Computed properties of Cs2KRbHg2Te2 (P4222)

Cs2KRbHg2Te2 was built from CsRbHgTe (F-43m) by rearranging the Rb and Cs atoms into a pattern of space group P4222, then replacing 50% of the Rb by K in an ordered pattern.

How was it computed?
HSE06: hybrid DFT (VASP), gave the structure
r2SCAN: meta-GGA DFT (VASP), relaxed for itself

Computing times, on virtual CPUs of a shared Intel Xeon server
Method | k-points | One run
HSE06 (VASP) | 2×2×2 | 6.7 min on 16 CPUs
r2SCAN (VASP) | 3×3×3 | 4.4 min on 4 CPUs
r2SCAN+D3(BJ) (VASP) | 3×3×3 | 8.3 min on 2 CPUs
mTASK (VASP) | 3×3×3 | 29 min on 2 CPUs
revM06 (VASP) | 2×2×2 | 5.3 min on 16 CPUs
One run is the wall time to compute the 16-atom cell from scratch, at fixed geometry with those k-points, plus any analysis of its bands, orbitals and charges, which differs between methods. Semilocal runs correct the energies, forces and stresses of HSE06 (VASP) for a coarse k-mesh, and a single run's time leaves them out.

Spin-orbit coupling is left out of the properties listed below, though the crystal holds Hg and Te. The HSE06 k-mesh is coarse, which can put its gap about 0.05 eV off.

Where are the atoms?
The crystal is tetragonal (P4222). Its primitive cell in extended XYZ format, in Å:
16
Lattice="0 -8.8233 0 -8.8233 0 0 0 0 -8.8599" pbc="T T T"
K -4.412 -4.412 -4.43
K 0 0 0
Rb 0 -4.412 0
Rb 0 -4.412 -4.43
Cs -4.412 0 0
Cs 0 0 -4.43
Cs -4.412 0 -4.43
Cs -4.412 -4.412 0
Te -6.701 -6.534 -6.645
Te -2.122 -6.534 -2.215
Te -6.701 -2.289 -2.215
Te -2.122 -2.289 -6.645
Hg -2.107 -2.304 -2.215
Hg -6.716 -2.304 -6.645
Hg -2.107 -6.519 -6.645
Hg -6.716 -6.519 -2.215

What does the calculation predict?
Property | HSE06 | r2SCAN
Band gap (eV) | 2.37 | 2.13
Formation energy (eV/atom) | −0.829 | −0.910
Volume per atom (Å³) | 43.11 | 42.02
Harmonic-mean electron mass (m_e) | n/a | 0.511

In HSE06 the gap is direct in this ordered cell; the valence edge is mainly Te p. mTASK in the program VASP disagrees on the band gap, giving 3.63 eV. revM06 typically makes a semiconductor's gap 1.3 eV too wide. The hybrid revM06 in the program VASP disagrees on the band gap, giving 3.61 eV.

What is known of its stability?
At 0 K, the machine-learned potential MACE-MPA-0 finds a vibration that is very soft or unstable. Its HSE06 energy of mixing from CsRbHgTe and CsKHgTe in the P4222 structure is +6 meV/atom.